Relaxed structures: CoNiGeSi

Films of CoNiGeSi with (010) faces were cut to different thicknesses. Each has the bulk's composition, and bare surfaces. Indices refer to the conventional cell of the ordered crystal (Pmc21). The in-plane lattice was held at the bulk's, and all atoms relaxed.

CoNiGeSi (Pmc21), relaxed in PBEsol (VASP):
{"group": "Pmc2_1", "cell": {"a": 3.218, "b": 5.821, "c": 5.233}, "sites": [["Co", "2a", 0, 0.0535, 0.5076], ["Ge", "2a", 0, 0.3209, 0.1846], ["Ni", "2b", 0.5, 0.437, 0.4995], ["Si", "2b", 0.5, 0.1631, 0.8083]]}

The (010) surface of CoNiGeSi (Pmc21), 5.8 Å film, relaxed in PBEsol (VASP):
8
Lattice="5.233 0 0 0 3.2177 0 0 0 18.0878" pbc="T T F"
Ni 5.165 1.609 6.796
Ge 3.556 0 7.125
Si 1.658 1.609 8.18
Co 0.088 0 8.728
Co 2.704 0 9.36
Si 4.274 1.609 9.907
Ge 0.939 0 10.963
Ni 2.548 1.609 11.292

The (010) surface of CoNiGeSi (Pmc21), 11.6 Å film, relaxed in PBEsol (VASP):
16
Lattice="5.233 0 0 0 3.2177 0 0 0 23.9092" pbc="T T F"
Ni 5.139 1.609 6.791
Ge 3.527 0 7.126
Si 1.608 1.609 8.212
Co 0.039 0 8.734
Co 2.7 0 9.361
Si 4.273 1.609 10.013
Ge 0.999 0 10.917
Ni 2.647 1.609 11.589
Ni 0.03 1.609 12.32
Ge 3.616 0 12.992
Si 1.656 1.609 13.896
Co 0.083 0 14.548
Co 2.655 0 15.176
Si 4.225 1.609 15.697
Ge 0.911 0 16.783
Ni 2.523 1.609 17.119

The (010) surface of CoNiGeSi (Pmc21), 17.5 Å film, relaxed in PBEsol (VASP):
24
Lattice="5.233 0 0 0 3.2177 0 0 0 29.7306" pbc="T T F"
Ni 5.128 1.609 6.791
Ge 3.517 0 7.124
Si 1.594 1.609 8.216
Co 0.027 0 8.732
Co 2.69 0 9.358
Si 4.264 1.609 10.019
Ge 0.991 0 10.917
Ni 2.635 1.609 11.589
Ni 0.02 1.609 12.32
Ge 3.601 0 12.999
Si 1.636 1.609 13.92
Co 0.061 0 14.55
Co 2.678 0 15.181
Si 4.252 1.609 15.811
Ge 0.984 0 16.732
Ni 2.637 1.609 17.411
Ni 0.019 1.609 18.142
Ge 3.607 0 18.813
Si 1.648 1.609 19.711
Co 0.074 0 20.372
Co 2.644 0 20.998
Si 4.211 1.609 21.515
Ge 0.9 0 22.606
Ni 2.512 1.609 22.94
